Monoclinic Mg3Al4 from first principles

The starting structure is that of Al (Fm-3m), with 3/7 of the Al replaced by Mg in one ordered arrangement.

We optimised the atoms and lattice with plane-wave LDA, keeping the symmetry. For comparison we relaxed it with the machine-learned potential PET-MAD-S 1.6.

Computing times, on virtual CPUs of a shared Intel Xeon (Granite Rapids) server
Method | k-points | One run
LDA | 13×13×4 | 99 s on 1 CPU
r2SCAN | 13×13×4 | 1.8 min on 1 CPU
PET-MAD-S 1.6 | n/a | under 1 s on 1 CPU
One run is the wall time to compute the 7-atom cell from scratch, at fixed geometry with those k-points, plus any analysis of its bands, orbitals and charges, which differs between methods.

The density of states is a broadened average over interpolated bands, and can be 20% or more from the value at the Fermi level itself. LDA: This metal's shear constants change too much with the k-mesh or smearing to give.

The crystal is monoclinic (C2/m). Its primitive cell in POSCAR format:
Mg3Al4
1.0
-1.472 -4.89 0.0001
1.472 -4.89 0.0001
0 0.7944 8.803
Mg Al
3 4
Direct
0.4294 0.4294 0.7076
0.5706 0.5706 0.2924
0 0 0
0.7146 0.7146 0.8562
0.1484 0.1484 0.5745
0.8516 0.8516 0.4255
0.2854 0.2854 0.1438

Property | LDA | PET-MAD-S 1.6
Formation energy (eV/atom) | 0.021 | 0.043
Volume per atom (Å³) | 18.10 | 18.38
Bulk modulus (GPa) | 61 | 55
Density of states at E_F (states/eV per atom) | 0.39 | n/a
Highest phonon at Γ (cm⁻¹) | 295 | 310

It has no band gap in LDA.

At 0 K, LDA finds no imaginary vibration at the zone centre. In LDA it is unstable against its elements.